Relaxed structures: Ti4AlC2S

Films of Ti4AlC2S with (11-20) faces were cut to different thicknesses. Each has the bulk's composition, and bare surfaces. Indices refer to the conventional cell of the ordered crystal (P-6m2). The in-plane lattice was held at the bulk's, and all atoms relaxed.

The (11-20) surface of Ti4AlC2S (P-6m2), 4.7 Å film, relaxed in r2SCAN:
24
Lattice="12.4493 0 0 0 5.4195 0 0 0 16.1014" pbc="T T F"
S 6.225 1.139 6.054
Ti 4.532 2.834 6.616
Ti 7.917 2.834 6.616
C 3.418 4.537 6.576
C 9.031 4.537 6.576
Ti 2.243 0.74 6.683
Ti 10.206 0.74 6.683
Al 0 2.452 6.715
Ti 4.603 0.078 8.051
Ti 7.847 0.078 8.051
C 3.419 1.815 8.051
C 9.03 1.815 8.051
Ti 2.27 3.626 8.051
Ti 10.179 3.626 8.051
S 6.225 3.713 8.051
Al 0 5.24 8.051
Ti 2.243 0.74 9.418
Ti 10.206 0.74 9.418
Al 0 2.452 9.386
Ti 4.532 2.834 9.485
Ti 7.917 2.834 9.485
C 3.418 4.537 9.525
C 9.031 4.537 9.525
S 6.225 1.139 10.048

The (11-20) surface of Ti4AlC2S (P-6m2), 4.7 Å film, relaxed in PBEsol:
24
Lattice="12.3692 0 0 0 5.372 0 0 0 16.1014" pbc="T T F"
S 6.185 1.068 6.136
Ti 4.515 2.795 6.618
Ti 7.855 2.795 6.618
C 3.396 4.497 6.578
C 8.973 4.497 6.578
Ti 2.25 0.749 6.682
Ti 10.119 0.749 6.682
Al 0 2.47 6.716
Ti 4.6 0.082 8.051
Ti 7.769 0.082 8.051
C 3.4 1.808 8.051
C 8.969 1.808 8.051
Ti 2.273 3.605 8.051
S 6.185 3.648 8.051
Ti 10.096 3.605 8.051
Al 0 5.21 8.051
Ti 2.25 0.749 9.42
Ti 10.119 0.749 9.42
Al 0 2.47 9.386
Ti 4.515 2.795 9.483
Ti 7.855 2.795 9.483
C 3.396 4.497 9.523
C 8.973 4.497 9.523
S 6.185 1.068 9.965

The (11-20) surface of Ti4AlC2S (P-6m2), 6.2 Å film, relaxed in r2SCAN:
32
Lattice="12.4493 0 0 0 5.4195 0 0 0 17.652" pbc="T T F"
S 6.225 1.137 6.04
Ti 2.255 0.749 6.619
Ti 10.195 0.749 6.619
Ti 4.518 2.853 6.602
Ti 7.932 2.853 6.602
C 3.355 4.507 6.581
C 9.095 4.507 6.581
Al 0 2.398 6.991
Ti 4.568 0.058 8
Ti 7.882 0.058 8
C 3.427 1.846 7.979
C 9.022 1.846 7.979
S 6.225 3.672 8.02
Al 0 5.253 7.954
Ti 2.269 3.629 8.115
Ti 10.181 3.629 8.115
Ti 2.269 0.919 9.537
Ti 10.181 0.919 9.537
S 6.225 0.963 9.632
Al 0 2.543 9.699
Ti 4.568 2.767 9.652
Ti 7.882 2.767 9.652
C 3.427 4.556 9.673
C 9.022 4.556 9.673
Al 0 5.108 10.661
Ti 2.255 3.459 11.033
Ti 10.195 3.459 11.033
Ti 4.518 0.143 11.05
Ti 7.932 0.143 11.05
C 3.355 1.797 11.071
C 9.095 1.797 11.071
S 6.225 3.847 11.612

The (11-20) surface of Ti4AlC2S (P-6m2), 6.2 Å film, relaxed in PBEsol:
32
Lattice="12.3692 0 0 0 5.372 0 0 0 17.652" pbc="T T F"
S 6.185 1.084 6.128
Ti 2.251 0.757 6.629
Ti 10.118 0.757 6.629
Ti 4.5 2.816 6.624
Ti 7.87 2.816 6.624
C 3.331 4.468 6.591
C 9.038 4.468 6.591
Al 0 2.406 6.985
Ti 4.552 0.056 8.005
Ti 7.817 0.056 8.005
C 3.4 1.831 7.996
C 8.969 1.831 7.996
S 6.185 3.627 8.036
Al 0 5.221 7.955
Ti 2.26 3.602 8.12
Ti 10.109 3.602 8.12
Ti 2.26 0.916 9.532
Ti 10.109 0.916 9.532
S 6.185 0.941 9.616
Ti 4.552 2.742 9.647
Ti 7.817 2.742 9.647
Al 0 2.535 9.697
C 3.4 4.517 9.656
C 8.969 4.517 9.656
Al 0 5.092 10.668
Ti 4.5 0.13 11.028
Ti 7.87 0.13 11.028
Ti 2.251 3.443 11.024
Ti 10.118 3.443 11.024
C 3.331 1.782 11.061
C 9.038 1.782 11.061
S 6.185 3.77 11.524

The (11-20) surface of Ti4AlC2S (P-6m2), 7.8 Å film, relaxed in r2SCAN:
40
Lattice="12.4493 0 0 0 5.4195 0 0 0 19.2027" pbc="T T F"
S 6.225 1.128 6.004
Ti 4.497 2.821 6.569
Ti 7.953 2.821 6.569
C 3.363 4.514 6.581
C 9.086 4.514 6.581
Ti 2.214 0.743 6.674
Ti 10.236 0.743 6.674
Al 0 2.438 6.979
Ti 4.573 0.045 7.963
Ti 7.876 0.045 7.963
C 3.416 1.824 7.99
C 9.033 1.824 7.99
S 6.225 3.65 7.954
Ti 2.283 3.622 8.09
Ti 10.166 3.622 8.09
Al 0 5.284 8.175
Ti 2.291 0.917 9.601
S 6.225 0.936 9.601
Ti 10.158 0.917 9.601
Al 0 2.702 9.601
Ti 4.553 2.734 9.601
Ti 7.896 2.734 9.601
C 3.451 4.57 9.601
C 8.998 4.57 9.601
Al 0 5.284 11.028
Ti 2.283 3.622 11.112
Ti 10.166 3.622 11.112
Ti 4.573 0.045 11.24
Ti 7.876 0.045 11.24
C 3.416 1.824 11.212
C 9.033 1.824 11.212
S 6.225 3.65 11.249
Al 0 2.438 12.224
Ti 2.214 0.743 12.529
Ti 10.236 0.743 12.529
Ti 4.497 2.821 12.634
Ti 7.953 2.821 12.634
C 3.363 4.514 12.622
C 9.086 4.514 12.622
S 6.225 1.128 13.199

The (11-20) surface of Ti4AlC2S (P-6m2), 7.8 Å film, relaxed in PBEsol:
40
Lattice="12.3692 0 0 0 5.372 0 0 0 19.2027" pbc="T T F"
S 6.185 1.073 6.104
Ti 4.482 2.784 6.602
Ti 7.887 2.784 6.602
C 3.344 4.474 6.595
C 9.025 4.474 6.595
Ti 2.212 0.745 6.686
Ti 10.157 0.745 6.686
Al 0 2.454 6.968
Ti 4.559 0.046 7.979
Ti 7.81 0.046 7.979
C 3.387 1.81 8.012
C 8.983 1.81 8.012
S 6.185 3.609 7.984
Ti 2.276 3.597 8.1
Ti 10.094 3.597 8.1
Al 0 5.251 8.167
Ti 2.282 0.909 9.601
S 6.185 0.92 9.601
Ti 10.087 0.909 9.601
Al 0 2.674 9.601
Ti 4.534 2.71 9.601
Ti 7.835 2.71 9.601
C 3.426 4.529 9.601
C 8.944 4.529 9.601
Al 0 5.251 11.035
Ti 2.276 3.597 11.103
Ti 10.094 3.597 11.103
Ti 4.559 0.046 11.224
Ti 7.81 0.046 11.224
C 3.387 1.81 11.191
C 8.983 1.81 11.191
S 6.185 3.609 11.218
Al 0 2.454 12.235
Ti 2.212 0.745 12.517
Ti 10.157 0.745 12.517
Ti 4.482 2.784 12.6
Ti 7.887 2.784 12.6
C 3.344 4.474 12.608
C 9.025 4.474 12.608
S 6.185 1.073 13.099
